Computed properties of Rb2PdF5 (P4/mmm)

The starting structure is a calculated one from the Alexandria database (agm002389116).

Our DFT code relaxed the cell in r2SCAN, with our DFT code's soft PAW datasets, plane waves to 500 eV, Gaussian smearing of 0.1 eV. A copy was also relaxed with the hybrid HSE06 (our DFT code), PBEsol (our DFT code) and the machine-learned potential SevenNet-l3i5.

Computing times, on virtual CPUs of a shared AMD EPYC server
Method | k-points | One run
r2SCAN (our DFT code) | 6×6×9 | 48 s on 1 CPU
r2SCAN (VASP) | 6×6×9 | not given
PBEsol (our DFT code) | 6×6×9 | 45 s on 1 CPU
MS0 (VASP) | 6×6×9 | not given
r2SCAN+SOC (our DFT code) | 6×6×9 | 76 s on 2 CPUs
HSE06 (our DFT code) | 5×5×7 | 76 s on 4 CPUs
SevenNet-l3i5 | n/a | under 1 s on 1 CPU
One run is the wall time to compute the 8-atom cell from scratch, at fixed geometry with those k-points, plus any analysis of its bands, orbitals and charges, which differs between methods.

HSE06 tends to make a metal's bands too wide and its moments too large, so a GGA is often nearer to measurement. The density of states is a broadened average over interpolated bands, and can be 20% or more from the value at the Fermi level itself.

The crystal is tetragonal (P4/mmm). Its primitive cell in POSCAR format:
Rb2PdF5
1.0
0 0 6.0469
-6.0469 0 0
0 -4.2206 0
F Rb Pd
5 2 1
Direct
0 0 0.5
0.2292 0.2292 0
0.7708 0.7708 0
0.7708 0.2292 0
0.2292 0.7708 0
0 0.5 0.5
0.5 0 0.5
0 0 0

At 0 K, r2SCAN finds no imaginary vibration at the zone centre, though SevenNet-l3i5 finds a vibration that is very soft or unstable.

Property | Method and value
Formation energy (eV/atom) | r2SCAN gives −2.349, HSE06 gives −2.199, PBEsol gives −2.141, SevenNet-l3i5 gives −2.161
Volume per atom (Å³) | r2SCAN gives 19.29, HSE06 gives 20.16, PBEsol gives 19.25, SevenNet-l3i5 gives 20.74
Bulk modulus (GPa) | HSE06 gives 22, PBEsol gives 23, SevenNet-l3i5 gives 19
Density of states at E_F (states/eV per atom) | r2SCAN gives 0.07, HSE06 gives 0.05, PBEsol gives 0.07
Shear modulus (GPa) | HSE06 gives 11, PBEsol gives 11, SevenNet-l3i5 gives 8
Debye temperature from elasticity (K) | HSE06 gives 204, PBEsol gives 207, SevenNet-l3i5 gives 182

It has no band gap in r2SCAN, and the states at the Fermi level are mainly Pd d and F p. It has none in HSE06 either. PBEsol+DMFT in the program w2dynamics has no result, as its self-consistent loop didn't settle.